Relaxed structures: Lu2SiSe

In Lu2SiSe, every Si atom was replaced by Ge or Sn. Each began in the structure of Lu2SiSe, and the atoms and the lattice relaxed within its symmetry.

Lu2SiSe (R-3m), relaxed in AM05 (VASP):
{"group": "R-3m", "cell": {"a": 3.948, "c": 19.69}, "sites": [["Lu", "6c", 0, 0, 0.2546], ["Se", "3b", 0, 0, 0.5], ["Si", "3a", 0, 0, 0]]}

Lu2SiSe (R-3m), relaxed in r2SCAN+D3(BJ)-ATM (our DFT code):
{"group": "R-3m", "cell": {"a": 3.989, "c": 19.801}, "sites": [["Lu", "6c", 0, 0, 0.2556], ["Se", "3b", 0, 0, 0.5], ["Si", "3a", 0, 0, 0]]}

Lu2SiSe (R-3m), relaxed in r2SCAN-L (VASP):
{"group": "R-3m", "cell": {"a": 4.008, "c": 19.89}, "sites": [["Lu", "6c", 0, 0, 0.2562], ["Se", "3b", 0, 0, 0.5], ["Si", "3a", 0, 0, 0]]}

Lu2SiSe (R-3m), relaxed in HISS (our DFT code):
{"group": "R-3m", "cell": {"a": 4.031, "c": 19.935}, "sites": [["Lu", "6c", 0, 0, 0.2564], ["Se", "3b", 0, 0, 0.5], ["Si", "3a", 0, 0, 0]]}

Lu2GeSe (R-3m), relaxed in PBEsol (our DFT code):
{"group": "R-3m", "cell": {"a": 3.976, "c": 19.62}, "sites": [["Ge", "3a", 0, 0, 0], ["Lu", "6c", 0, 0, 0.2543], ["Se", "3b", 0, 0, 0.5]]}

Lu2GeSe (R-3m), relaxed in r2SCAN+D3(BJ)-ATM (our DFT code):
{"group": "R-3m", "cell": {"a": 4.015, "c": 19.788}, "sites": [["Ge", "3a", 0, 0, 0], ["Lu", "6c", 0, 0, 0.2556], ["Se", "3b", 0, 0, 0.5]]}

Lu2GeSe (R-3m), relaxed in r2SCAN-L (VASP):
{"group": "R-3m", "cell": {"a": 4.034, "c": 19.877}, "sites": [["Ge", "3a", 0, 0, 0], ["Lu", "6c", 0, 0, 0.2558], ["Se", "3b", 0, 0, 0.5]]}

Lu2GeSe (R-3m), relaxed in HSE06 (our DFT code):
{"group": "R-3m", "cell": {"a": 4.056, "c": 19.96}, "sites": [["Ge", "3a", 0, 0, 0], ["Lu", "6c", 0, 0, 0.2559], ["Se", "3b", 0, 0, 0.5]]}

Lu2SnSe (R-3m), relaxed in r2SCAN (our DFT code):
{"group": "R-3m", "cell": {"a": 4.157, "c": 20.509}, "sites": [["Lu", "6c", 0, 0, 0.2494], ["Se", "3b", 0, 0, 0.5], ["Sn", "3a", 0, 0, 0]]}

Lu2SnSe (R-3m), relaxed in AM05 (VASP):
{"group": "R-3m", "cell": {"a": 4.057, "c": 20.615}, "sites": [["Lu", "6c", 0, 0, 0.2463], ["Se", "3b", 0, 0, 0.5], ["Sn", "3a", 0, 0, 0]]}

Lu2SnSe (R-3m), relaxed in r2SCAN+D3(BJ)-ATM (our DFT code):
{"group": "R-3m", "cell": {"a": 4.135, "c": 20.434}, "sites": [["Lu", "6c", 0, 0, 0.249], ["Se", "3b", 0, 0, 0.5], ["Sn", "3a", 0, 0, 0]]}

Lu2SnSe (R-3m), relaxed in r2SCAN-L (VASP):
{"group": "R-3m", "cell": {"a": 4.174, "c": 20.523}, "sites": [["Lu", "6c", 0, 0, 0.2495], ["Se", "3b", 0, 0, 0.5], ["Sn", "3a", 0, 0, 0]]}

Lu2SnSe (R-3m), relaxed in HISS (our DFT code):
{"group": "R-3m", "cell": {"a": 4.189, "c": 20.506}, "sites": [["Lu", "6c", 0, 0, 0.2504], ["Se", "3b", 0, 0, 0.5], ["Sn", "3a", 0, 0, 0]]}

Lu2SnSe (R-3m), relaxed in HSE06 (our DFT code):
{"group": "R-3m", "cell": {"a": 4.184, "c": 20.549}, "sites": [["Lu", "6c", 0, 0, 0.2499], ["Se", "3b", 0, 0, 0.5], ["Sn", "3a", 0, 0, 0]]}

Lu2GeSe (R-3m), held on the lattice of Lu2SiSe, relaxed in r2SCAN (our DFT code):
{"group": "R-3m", "cell": {"a": 4.006, "c": 19.895}, "sites": [["Ge", "3a", 0, 0, 0], ["Lu", "6c", 0, 0, 0.2556], ["Se", "3b", 0, 0, 0.5]]}

Lu2GeSe (R-3m), held on the lattice of Lu2SiSe, relaxed in PBEsol (our DFT code):
{"group": "R-3m", "cell": {"a": 3.944, "c": 19.652}, "sites": [["Ge", "3a", 0, 0, 0], ["Lu", "6c", 0, 0, 0.2541], ["Se", "3b", 0, 0, 0.5]]}

Lu2GeSe (R-3m), held on the lattice of Lu2SiSe, relaxed in r2SCAN+D3(BJ)-ATM (our DFT code):
{"group": "R-3m", "cell": {"a": 3.989, "c": 19.801}, "sites": [["Ge", "3a", 0, 0, 0], ["Lu", "6c", 0, 0, 0.2554], ["Se", "3b", 0, 0, 0.5]]}

Lu2GeSe (R-3m), held on the lattice of Lu2SiSe, relaxed in r2SCAN-L (VASP):
{"group": "R-3m", "cell": {"a": 4.008, "c": 19.892}, "sites": [["Ge", "3a", 0, 0, 0], ["Lu", "6c", 0, 0, 0.2556], ["Se", "3b", 0, 0, 0.5]]}

Lu2GeSe (R-3m), held on the lattice of Lu2SiSe, relaxed in HSE06 (our DFT code):
{"group": "R-3m", "cell": {"a": 4.029, "c": 19.957}, "sites": [["Ge", "3a", 0, 0, 0], ["Lu", "6c", 0, 0, 0.2557], ["Se", "3b", 0, 0, 0.5]]}
